Computed properties of PGaO2S (P4mm)

PGaO2S was built from BiGaO2S (P4mm) by replacing Bi by P.

We optimised the atoms and lattice with plane-wave HSE06+D3 in VASP, keeping the symmetry. For comparison we relaxed it with r2SCAN+D3(BJ) (our DFT code) and the machine-learned potential SevenNet-l3i5+D3(BJ).

Computing times, on virtual CPUs of a shared AMD EPYC server
Method | k-points | One run
HSE06+D3 (VASP) | 4×4×3 | not given
r2SCAN+D3(BJ) (our DFT code) | 6×6×4 | 28 s on 1 CPU
MGGAC (VASP) | 6×6×4 | not given
r2SCAN+rVV10 (VASP) | 6×6×4 | not given
DD-r2SCANH (VASP) | 4×4×2 | not given
SevenNet-l3i5+D3(BJ) | n/a | under 1 s on 1 CPU
One run is the wall time to compute the 5-atom cell from scratch, at fixed geometry with those k-points, plus any analysis of its bands, orbitals and charges, which differs between methods. One run of DD-r2SCANH (VASP) leaves out the run for its permittivity. Semilocal runs correct the energies, forces and stresses of HSE06+D3 (VASP) for a coarse k-mesh, and a single run's time leaves them out.

A machine-learned potential finds that this structure, once disturbed, distorts and gains at least 313 meV per atom. The formation energy's elemental references include orthorhombic P and the S8 molecule. HSE06+D3 (VASP): In tests on layered crystals, this functional mostly had a layer's own lattice within 1%, but put the layers 2 to 3% too far apart. The HSE06+D3 k-mesh is coarse, which can put its gap about 0.05 eV off.

The crystal is tetragonal (P4mm). Its primitive cell in JSON:
{"lattice_angstrom": [[3.4919, 0.0, 0.0], [0.0, 3.4919, 0.0], [0.0, 0.0, 5.4251]], "species": ["O", "O", "S", "Ga", "P"], "fractional": [[0.5, 0.0, 0.2222], [0.0, 0.5, 0.2222], [0.5, 0.5, 0.7833], [0.5, 0.5, 0.3865], [0.0, 0.0, 0.0343]]}

At 0 K, rVV10 in our DFT code finds it unstable, with imaginary vibration at the zone centre (down to 389i cm⁻¹).

Property | Method and value
Band gap (eV) | HSE06+D3 gives 1.11, r2SCAN+D3(BJ) gives 0.66
Formation energy (eV/atom) | r2SCAN+D3(BJ) gives −0.901, SevenNet-l3i5+D3(BJ) gives −0.826
Volume per atom (Å³) | HSE06+D3 gives 13.23, r2SCAN+D3(BJ) gives 13.41, SevenNet-l3i5+D3(BJ) gives 14.33
Harmonic-mean electron mass (m_e) | r2SCAN+D3(BJ) gives 0.229

In HSE06+D3 the gap is indirect; the valence edge is mainly S p. rVV10 in our DFT code disagrees on the band gap, giving 0.20 eV. Local-orbital LDA in the program PySCF disagrees on the band gap, giving 0.30 eV. The cohesive energies that follow leave out zero-point motion and spin-orbit coupling. Auxiliary-field quantum Monte Carlo (AFQMC, in our DFT code with VASP) gives a cohesive energy of 3.86 ± 0.09 eV/atom at the HSE06+D3 geometry, while PBEsol gives 4.29, r2SCAN gives 3.79, Hartree-Fock gives 1.49 and the RPA on Hartree-Fock's orbitals gives 3.28.